Relaxed structures: Fe2NiO3

Films of Fe2NiO3 with (001) faces were cut to different thicknesses. Each has the bulk's composition, and bare surfaces. The in-plane lattice was held at the bulk's, and all atoms relaxed.

The (001) surface of Fe2NiO3 (I4/mmm), 6.5 Å film, spin-polarized, relaxed in PBE (Quantum ESPRESSO):
6
Lattice="2.9814 0 0 0 2.9814 0 0 0 17.5191" pbc="T T F"
O 0 0 6.483
Fe 1.491 1.491 6.714
Ni 0 0 8.76
O 1.491 1.491 8.76
Fe 1.491 1.491 10.806
O 0 0 11.036

The (001) surface of Fe2NiO3 (I4/mmm), 13.0 Å film, spin-polarized, relaxed in PBE (Quantum ESPRESSO):
12
Lattice="2.9814 0 0 0 2.9814 0 0 0 24.0172" pbc="T T F"
O 0 0 6.418
Fe 1.491 1.491 6.71
Ni 0 0 8.586
O 1.491 1.491 8.725
O 0 0 10.833
Fe 1.491 1.491 10.986
Fe 0 0 13.031
O 1.491 1.491 13.185
O 0 0 15.293
Ni 1.491 1.491 15.431
Fe 0 0 17.307
O 1.491 1.491 17.599

The (001) surface of Fe2NiO3 (I4/mmm), 19.5 Å film, spin-polarized, relaxed in PBE (Quantum ESPRESSO) (doubtful):
18
Lattice="2.9814 0 0 0 2.9814 0 0 0 30.5153" pbc="T T F"
O 0 0 6.403
Fe 1.491 1.491 6.694
Ni 0 0 8.564
O 1.491 1.491 8.708
O 0 0 10.811
Fe 1.491 1.491 10.968
Fe 0 0 12.994
O 1.491 1.491 13.154
O 0 0 15.258
Ni 1.491 1.491 15.258
O 1.491 1.491 17.362
Fe 0 0 17.521
Fe 1.491 1.491 19.548
O 0 0 19.705
O 1.491 1.491 21.808
Ni 0 0 21.952
Fe 1.491 1.491 23.821
O 0 0 24.112
